Relaxed structures: BiSbTe3

One point defect at a time was put into a sheet of BiSbTe3: Bi-on-Te antisite (next to 2 Bi and 1 Sb); Te vacancy (next to 1 Bi and 2 Sb); Te-on-Bi antisite. The perfect cell has 20 atoms. Its lattice was held, and the atoms relaxed.

A neutral Bi-on-Te antisite (next to 2 Bi and 1 Sb) in a sheet of BiSbTe3, 20-atom cell, relaxed in PBEsol (VASP):
20
Lattice="0 -8.5778 0 7.4412 4.2889 0 0 0 20.4637" pbc="T T F"
Te 2.565 -6.433 6.526
Te 6.102 -4.291 6.494
Te 2.57 -2.144 6.537
Te 6.102 0.002 6.494
Bi 7.42 -2.144 8.193
Bi 7.427 2.144 8.22
Sb 3.739 -4.309 8.257
Sb 3.739 0.02 8.257
Te 4.939 2.144 10.135
Te 1.265 -4.296 10.238
Te 4.937 -2.144 10.187
Te 1.265 0.007 10.238
Sb 2.467 -2.144 12.173
Sb 2.424 -6.433 12.271
Bi 6.245 -4.237 12.292
Bi 6.245 -0.052 12.292
Te 3.644 -4.288 13.894
Te 0.095 -2.144 13.931
Te 3.644 -0.001 13.894
Bi 0.089 -6.433 14.115

A neutral Te-on-Bi antisite in a sheet of BiSbTe3, 20-atom cell, relaxed in PBEsol (VASP):
20
Lattice="0 -8.5778 0 7.4412 4.2889 0 0 0 20.4637" pbc="T T F"
Te 6.207 -4.289 6.515
Te 6.125 0 6.501
Te 2.588 -6.405 6.555
Te 2.588 -2.173 6.555
Bi 0.01 -6.427 8.232
Bi 0.01 -2.151 8.232
Sb 3.723 0 8.171
Sb 3.764 -4.289 8.312
Te 1.35 -4.289 10.212
Te 1.293 0 10.229
Te 4.965 -2.088 10.258
Te 4.965 2.088 10.258
Bi 6.179 -4.289 12.115
Sb 2.482 -6.439 12.207
Sb 2.482 -2.139 12.207
Te 6.255 0 12.349
Te 0.072 -6.365 13.891
Te 3.684 -4.289 13.896
Te 0.072 -2.213 13.891
Te 3.224 0 14.051
